Crystal record: RbMn5S8 (C2/m)

RbMn5S8 was built from RbCr5S8 (C2/m) by replacing Cr by Mn.

Method
VASP relaxed the cell in PBEsol, with PBE PAW potentials (S, Mn_pv, Rb_sv), a 500 eV cutoff, Gaussian smearing of 0.1 eV. That geometry also served for the hybrid HSE06 (VASP). A copy was also relaxed with the machine-learned potential SevenNet-l3i5.

Computing times, on virtual CPUs of a shared Intel Xeon server
Method | k-points | One run
PBEsol (VASP) | 8×4×8 | 4.3 min on 16 CPUs
r2SCAN (VASP) | 8×4×8 | 7.9 min on 16 CPUs
HSE06 (VASP) | 5×2×5 | 5.6 h on 16 CPUs
SevenNet-l3i5 | n/a | 1 s on 1 CPU
One run is the wall time to compute the 14-atom cell from scratch, at fixed geometry with those k-points, plus any analysis of its bands, orbitals and charges, which differs between methods.

The formation energy's elemental references include antiferromagnetic fcc Mn and the S8 molecule. The density of states is a broadened average over interpolated bands, and can be 20% or more from the value at the Fermi level itself. The spins were started parallel, and another order may lie lower.

Structure
The crystal is monoclinic (C2/m). Its primitive cell in extended XYZ format, in Å:
14
Lattice="0 3.2826 0 -2.0857 0 8.041 8.5617 -1.6413 0.0302" pbc="T T T"
S -0.075 0 5.328
S 6.551 1.641 2.743
S 3.716 0 2.726
S 2.76 1.641 5.346
S 5.661 0 0.078
S 0.815 1.641 7.994
S 5.638 0 5.383
S 0.838 1.641 2.688
Mn -1.043 1.641 4.021
Mn 1.753 0 3.946
Mn 4.723 1.641 4.126
Mn 1.779 0 6.757
Mn 4.697 1.641 1.314
Rb 0 0 0

Stability
At 0 K, SevenNet-l3i5 finds no imaginary vibration in a supercell of 28 atoms.

Properties
Formation energy (eV/atom): PBEsol gives −0.737, SevenNet-l3i5 gives −0.685
Spin moment per atom (μB): PBEsol gives 0.80, HSE06 gives 1.43
Volume per atom (Å³): PBEsol gives 16.16, SevenNet-l3i5 gives 18.35
Bulk modulus (GPa): SevenNet-l3i5 gives 10
Density of states within 0.4 eV of E_F (states/eV per atom): PBEsol gives 0.60

It has no band gap in PBEsol, and the states at the Fermi level are mainly Mn d. PBEsol+DMFT in the program w2dynamics has no result, as its moments came out too far above those with which the cell was relaxed.